Relaxed structures: In2Al2AsSb3

In In2Al2AsSb3, one As atom in 6 (next to 3 Al and 1 In) was replaced by P, Ge or Te. All runs used one cell of 48 atoms, in which the atoms and the lattice relaxed.

In2Al2AsSb3 (Cm), relaxed in r2SCAN:
{"group": "Cm", "cell": {"a": 7.641, "b": 4.413, "c": 29.088, "beta": 95.0}, "sites": [["Al", "2a", 0.0013, 0, 0.0039], ["Al", "2a", 0.1271, 0.5, 0.8815], ["Al", "2a", 0.1272, 0, 0.3818], ["Al", "2a", 0.4967, 0, 0.49], ["As", "2a", 0.3422, 0, 0.0265], ["As", "2a", 0.4682, 0, 0.4047], ["In", "2a", 0.2506, 0, 0.7521], ["In", "2a", 0.2508, 0.5, 0.2525], ["In", "2a", 0.3725, 0.5, 0.6175], ["In", "2a", 0.3727, 0, 0.118], ["Sb", "2a", 0.0965, 0.5, 0.7896], ["Sb", "2a", 0.0966, 0, 0.2899], ["Sb", "2a", 0.2184, 0, 0.6551], ["Sb", "2a", 0.2186, 0.5, 0.1555], ["Sb", "2a", 0.3401, 0.5, 0.5201], ["Sb", "2a", 0.4705, 0.5, 0.9114]]}

In2Al2AsSb3 (Cm), relaxed in PBEsol:
{"group": "Cm", "cell": {"a": 7.61, "b": 4.395, "c": 28.956, "beta": 95.0}, "sites": [["Al", "2a", 0.0015, 0, 0.0046], ["Al", "2a", 0.1272, 0.5, 0.8818], ["Al", "2a", 0.1275, 0, 0.3824], ["Al", "2a", 0.4966, 0, 0.4897], ["As", "2a", 0.342, 0, 0.0261], ["As", "2a", 0.4681, 0, 0.4042], ["In", "2a", 0.2506, 0, 0.752], ["In", "2a", 0.2507, 0.5, 0.2524], ["In", "2a", 0.3724, 0.5, 0.6172], ["In", "2a", 0.3726, 0, 0.1176], ["Sb", "2a", 0.0965, 0.5, 0.7896], ["Sb", "2a", 0.0966, 0, 0.2901], ["Sb", "2a", 0.2184, 0, 0.6551], ["Sb", "2a", 0.2186, 0.5, 0.1556], ["Sb", "2a", 0.34, 0.5, 0.52], ["Sb", "2a", 0.4706, 0.5, 0.9117]]}

In2Al2AsSb3 (Cm), relaxed in PBE0:
{"group": "Cm", "cell": {"a": 7.63, "b": 4.405, "c": 29.015, "beta": 95.03}, "sites": [["Al", "2a", 0.0012, 0, 0.0035], ["Al", "2a", 0.1271, 0.5, 0.8812], ["Al", "2a", 0.1271, 0, 0.3813], ["Al", "2a", 0.4968, 0, 0.4904], ["As", "2a", 0.3423, 0, 0.0267], ["As", "2a", 0.4683, 0, 0.4049], ["In", "2a", 0.2507, 0, 0.7521], ["In", "2a", 0.2508, 0.5, 0.2525], ["In", "2a", 0.3727, 0.5, 0.618], ["In", "2a", 0.3728, 0, 0.1184], ["Sb", "2a", 0.0964, 0.5, 0.7893], ["Sb", "2a", 0.0965, 0, 0.2895], ["Sb", "2a", 0.2184, 0, 0.6551], ["Sb", "2a", 0.2185, 0.5, 0.1555], ["Sb", "2a", 0.3401, 0.5, 0.5205], ["Sb", "2a", 0.4704, 0.5, 0.9111]]}

P substituting for As (next to 3 Al and 1 In) in In2Al2AsSb3 (Cm), 1 in 6, relaxed in r2SCAN:
48
Lattice="6.6076 -3.8149 0.001 6.6085 3.8165 0.0005 -2.1993 1.2698 28.9476" pbc="T T T"
Sb -0.007 0.004 2.544
Sb 4.406 -0.008 2.544
Sb 8.818 0.005 2.545
Al 2.2 -1.27 3.413
Al 6.611 -1.269 3.414
Al 4.406 2.54 3.413
Sb 2.199 -1.269 6.077
Sb 6.613 -1.269 6.077
Sb 4.406 2.539 6.077
In 4.406 -2.544 7.158
In 2.204 1.272 7.173
In 6.609 1.272 7.173
Sb 4.406 -2.544 9.97
Sb 2.204 1.272 9.981
Sb 6.609 1.272 9.981
In -0.001 0 11.072
In 4.406 -0.003 11.073
In 8.815 0.002 11.073
Sb 0.001 -0.001 13.894
Sb 4.407 -0.001 13.894
Sb 8.813 0.001 13.895
Al 2.204 -1.273 14.771
Al 6.61 -1.272 14.769
Al 4.408 2.543 14.768
As 2.204 -1.273 17.241
As 6.61 -1.272 17.238
As 4.408 2.543 17.238
Al 4.408 -2.545 17.905
Al 2.205 1.272 17.905
Al 6.609 1.271 17.906
Sb 4.413 -2.548 20.568
Sb 2.205 1.277 20.568
Sb 6.605 1.268 20.569
In 0.01 -0.006 21.656
In 4.401 -0.005 21.657
In 8.814 0.008 21.657
Sb 0.013 -0.007 24.464
Sb 4.397 -0.007 24.464
Sb 8.813 0.012 24.465
In 6.611 -1.273 25.54
In 4.408 2.543 25.539
In 2.205 -1.273 25.595
P 2.205 -1.273 28.177
As 6.611 -1.273 28.184
As 4.409 2.543 28.184
Al 4.351 -2.512 28.812
Al 2.206 1.204 28.811
Al 6.669 1.304 28.812

P substituting for As (next to 3 Al and 1 In) in In2Al2AsSb3 (Cm), 1 in 6, relaxed in PBEsol:
48
Lattice="6.5808 -3.7995 0.0015 6.5813 3.8002 0.0008 -2.1886 1.2636 28.8168" pbc="T T T"
Sb -0.007 0.004 2.522
Sb 4.387 -0.008 2.523
Sb 8.782 0.005 2.524
Al 2.19 -1.264 3.388
Al 6.585 -1.264 3.388
Al 4.388 2.529 3.388
Sb 2.189 -1.264 6.046
Sb 6.587 -1.264 6.047
Sb 4.388 2.527 6.046
In 4.388 -2.534 7.126
In 2.195 1.266 7.144
In 6.582 1.266 7.145
Sb 4.39 -2.534 9.923
Sb 2.196 1.266 9.936
Sb 6.583 1.266 9.937
In -0.001 0 11.031
In 4.389 -0.005 11.031
In 8.78 0.002 11.032
Sb 0.003 -0.002 13.835
Sb 4.39 -0.002 13.835
Sb 8.778 0 13.836
Al 2.196 -1.268 14.713
Al 6.584 -1.268 14.71
Al 4.39 2.531 14.709
As 2.196 -1.268 17.181
As 6.584 -1.268 17.177
As 4.391 2.531 17.176
Al 4.392 -2.536 17.807
Al 2.197 1.266 17.806
Al 6.583 1.264 17.807
Sb 4.398 -2.539 20.471
Sb 2.198 1.271 20.471
Sb 6.579 1.261 20.471
In 0.012 -0.007 21.562
In 4.384 -0.007 21.563
In 8.779 0.008 21.563
Sb 0.014 -0.008 24.354
Sb 4.38 -0.008 24.354
Sb 8.778 0.011 24.355
In 6.585 -1.268 25.441
In 4.391 2.531 25.441
In 2.197 -1.269 25.494
P 2.198 -1.269 28.058
As 6.586 -1.269 28.072
As 4.392 2.531 28.071
Al 4.332 -2.501 28.661
Al 2.199 1.195 28.661
Al 6.646 1.299 28.661

P substituting for As (next to 3 Al and 1 In) in In2Al2AsSb3 (Cm), 1 in 6, relaxed in PBE0:
48
Lattice="6.597 -3.8088 -0.0001 6.597 3.8088 -0.0001 -2.1994 1.2698 28.8709" pbc="T T T"
Sb -0.007 0.004 2.545
Sb 4.398 -0.008 2.545
Sb 8.803 0.004 2.545
Al 2.196 -1.268 3.413
Al 6.6 -1.268 3.413
Al 4.398 2.535 3.413
Sb 2.195 -1.267 6.068
Sb 6.601 -1.267 6.068
Sb 4.398 2.534 6.068
In 4.398 -2.539 7.136
In 2.199 1.27 7.151
In 6.597 1.27 7.151
Sb 4.398 -2.539 9.943
Sb 2.199 1.27 9.953
Sb 6.597 1.27 9.953
In -0.002 0.001 11.027
In 4.398 -0.003 11.027
In 8.798 0.002 11.026
Sb 0 0 13.844
Sb 4.397 -0.001 13.844
Sb 8.796 0.001 13.844
Al 2.199 -1.269 14.717
Al 6.597 -1.269 14.715
Al 4.398 2.539 14.715
As 2.199 -1.269 17.191
As 6.597 -1.269 17.187
As 4.398 2.539 17.187
Al 4.399 -2.54 17.871
Al 2.199 1.271 17.871
Al 6.596 1.269 17.871
Sb 4.403 -2.542 20.525
Sb 2.199 1.276 20.525
Sb 6.591 1.267 20.525
In 0.007 -0.004 21.599
In 4.39 -0.004 21.599
In 8.796 0.009 21.599
Sb 0.011 -0.006 24.402
Sb 4.387 -0.006 24.401
Sb 8.796 0.013 24.401
In 2.199 -1.269 25.517
In 6.597 -1.269 25.458
In 4.398 2.539 25.458
P 2.199 -1.269 28.097
As 6.597 -1.269 28.102
As 4.398 2.539 28.102
Al 4.339 -2.505 28.747
Al 2.199 1.202 28.747
Al 6.655 1.304 28.747

Ge substituting for As (next to 3 Al and 1 In) in In2Al2AsSb3 (Cm), 1 in 6, relaxed in r2SCAN:
48
Lattice="6.5931 -3.8065 -0.0022 6.5938 3.8078 -0.0011 -2.205 1.273 29.109" pbc="T T T"
Sb 0.012 -0.007 2.561
Sb 4.394 0.019 2.56
Sb 8.775 -0.006 2.559
Al 2.206 -1.274 3.419
Al 6.582 -1.273 3.419
Al 4.394 2.55 3.42
Sb 2.202 -1.272 6.105
Sb 6.584 -1.271 6.104
Sb 4.394 2.548 6.105
In 4.394 -2.537 7.235
In 2.196 1.27 7.211
In 6.592 1.271 7.21
Sb 4.392 -2.535 10.042
Sb 2.195 1.271 10.024
Sb 6.591 1.272 10.023
In 4.394 0.007 11.149
In 8.785 -0.001 11.148
In 0.001 -0.001 11.15
Sb -0.003 0.002 13.968
Sb 4.393 0.004 13.967
Sb 8.787 0.002 13.966
Al 2.195 -1.268 14.849
Al 6.59 -1.267 14.851
Al 4.393 2.541 14.852
As 2.196 -1.268 17.317
As 6.591 -1.267 17.32
As 4.393 2.54 17.321
Al 4.393 -2.536 18.006
Al 2.196 1.269 18.006
Al 6.593 1.272 18.005
Sb 4.386 -2.532 20.659
Sb 2.194 1.264 20.659
Sb 6.596 1.276 20.658
In -0.011 0.006 21.776
In 4.402 0.007 21.773
In 8.788 -0.008 21.772
Sb 0.012 -0.007 24.569
Sb 4.369 -0.005 24.565
Sb 8.783 0.027 24.563
In 6.587 -1.265 25.707
In 4.389 2.542 25.709
In 2.195 -1.267 25.799
Ge 2.186 -1.262 28.401
As 6.583 -1.262 28.352
As 4.385 2.545 28.353
Al 4.365 -2.52 28.949
Al 2.188 1.251 28.951
Al 6.605 1.287 28.95

Ge substituting for As (next to 3 Al and 1 In) in In2Al2AsSb3 (Cm), 1 in 6, relaxed in PBEsol:
48
Lattice="6.5691 -3.7927 -0.0013 6.5701 3.7943 -0.0006 -2.194 1.2667 28.9443" pbc="T T T"
Sb 0.015 -0.009 2.538
Sb 4.379 0.02 2.538
Sb 8.742 -0.008 2.538
Al 2.201 -1.271 3.395
Al 6.557 -1.27 3.395
Al 4.38 2.543 3.396
Sb 2.197 -1.269 6.069
Sb 6.559 -1.268 6.07
Sb 4.379 2.541 6.07
In 4.379 -2.528 7.199
In 2.19 1.265 7.168
In 6.569 1.266 7.167
Sb 4.377 -2.527 9.988
Sb 2.188 1.265 9.965
Sb 6.568 1.267 9.964
In 0.004 -0.002 11.088
In 4.379 0.008 11.088
In 8.753 -0.002 11.087
Sb -0.001 0.001 13.89
Sb 4.378 0.003 13.889
Sb 8.756 0.001 13.888
Al 2.189 -1.264 14.77
Al 6.567 -1.263 14.772
Al 4.378 2.531 14.773
As 2.189 -1.264 17.238
As 6.568 -1.263 17.241
As 4.379 2.531 17.242
Al 4.378 -2.528 17.895
Al 2.189 1.264 17.894
Al 6.57 1.266 17.894
Sb 4.37 -2.523 20.546
Sb 2.187 1.258 20.545
Sb 6.575 1.271 20.545
In -0.01 0.006 21.653
In 4.388 0.007 21.651
In 8.758 -0.009 21.65
Sb 0.016 -0.009 24.433
Sb 4.352 -0.009 24.43
Sb 8.754 0.029 24.43
In 6.565 -1.261 25.56
In 4.376 2.532 25.561
In 2.187 -1.263 25.657
As 6.562 -1.26 28.197
As 4.373 2.534 28.198
Ge 2.182 -1.26 28.256
Al 4.358 -2.516 28.774
Al 2.184 1.251 28.775
Al 6.579 1.278 28.774

Te substituting for As (next to 3 Al and 1 In) in In2Al2AsSb3 (Cm), 1 in 6, spin-polarized, relaxed in r2SCAN:
48
Lattice="6.6761 -3.8545 0.0006 6.6656 3.8363 0.0003 -2.2235 1.2837 28.9678" pbc="T T T"
Sb 0.008 -0.004 2.617
Sb 4.451 -0.001 2.618
Sb 8.892 -0.018 2.618
Al 2.226 -1.285 3.477
Al 6.674 -1.291 3.479
Al 4.445 2.556 3.479
Sb 2.233 -1.289 6.134
Sb 6.669 -1.295 6.137
Sb 4.446 2.563 6.137
In 4.45 -2.569 7.219
In 2.221 1.279 7.2
In 6.669 1.274 7.2
Sb 4.457 -2.573 10.025
Sb 2.228 1.274 10.011
Sb 6.676 1.269 10.011
In 0.006 -0.003 11.081
In 4.452 -0.004 11.082
In 8.895 -0.017 11.082
Sb 0.007 -0.004 13.908
Sb 4.455 -0.009 13.908
Sb 8.9 -0.017 13.909
Al 2.231 -1.288 14.763
Al 6.677 -1.293 14.768
Al 4.448 2.555 14.768
As 2.23 -1.287 17.236
As 6.676 -1.293 17.242
As 4.447 2.556 17.242
Al 4.45 -2.569 17.868
Al 2.223 1.276 17.867
Al 6.672 1.273 17.867
Sb 4.445 -2.566 20.545
Sb 2.224 1.266 20.543
Sb 6.681 1.277 20.544
In -0.012 0.007 21.595
In 4.46 0.002 21.591
In 8.894 -0.027 21.592
Sb 8.899 -0.066 24.426
Sb -0.037 0.021 24.43
Sb 4.496 0.017 24.425
In 2.231 -1.288 25.298
In 6.674 -1.291 25.546
In 4.444 2.556 25.546
Te 2.234 -1.29 28.198
As 6.663 -1.287 28.206
As 4.435 2.564 28.206
Al -2.063 1.191 28.921
Al 6.451 1.164 28.928
Al 2.207 1.522 28.927

Te substituting for As (next to 3 Al and 1 In) in In2Al2AsSb3 (Cm), 1 in 6, spin-polarized, relaxed in PBEsol:
48
Lattice="6.6493 -3.839 0.0024 6.6374 3.8184 0.0012 -2.2086 1.2752 28.8326" pbc="T T T"
Sb 0.008 -0.004 2.606
Sb 4.436 -0.007 2.608
Sb 8.861 -0.02 2.61
Al 2.218 -1.28 3.463
Al 6.651 -1.288 3.466
Al 4.429 2.541 3.465
Sb 2.227 -1.286 6.112
Sb 6.645 -1.293 6.116
Sb 4.43 2.549 6.115
In 4.434 -2.56 7.192
In 2.214 1.272 7.172
In 6.643 1.265 7.173
Sb 4.441 -2.564 9.983
Sb 2.222 1.267 9.968
Sb 6.651 1.261 9.969
In 0.008 -0.004 11.032
In 4.435 -0.006 11.034
In 8.86 -0.02 11.035
Sb 0.009 -0.005 13.844
Sb 4.439 -0.011 13.845
Sb 8.866 -0.02 13.846
Al 2.224 -1.284 14.695
Al 6.652 -1.29 14.701
Al 4.432 2.542 14.7
As 2.223 -1.283 17.165
As 6.65 -1.289 17.173
As 4.43 2.543 17.172
Al 4.433 -2.559 17.778
Al 2.215 1.269 17.776
Al 6.645 1.266 17.777
Sb 4.43 -2.558 20.448
Sb 2.218 1.259 20.445
Sb 6.656 1.268 20.447
In -0.009 0.005 21.491
In 4.442 -0.001 21.49
In 8.859 -0.028 21.491
Sb 8.869 -0.071 24.309
Sb -0.031 0.018 24.309
Sb 4.484 0.012 24.308
In 2.227 -1.286 25.182
In 6.653 -1.29 25.423
In 4.432 2.541 25.422
Te 2.224 -1.284 28.067
As 6.643 -1.287 28.072
As 4.424 2.548 28.071
Al -2.054 1.186 28.782
Al 6.44 1.16 28.791
Al 2.204 1.5 28.79
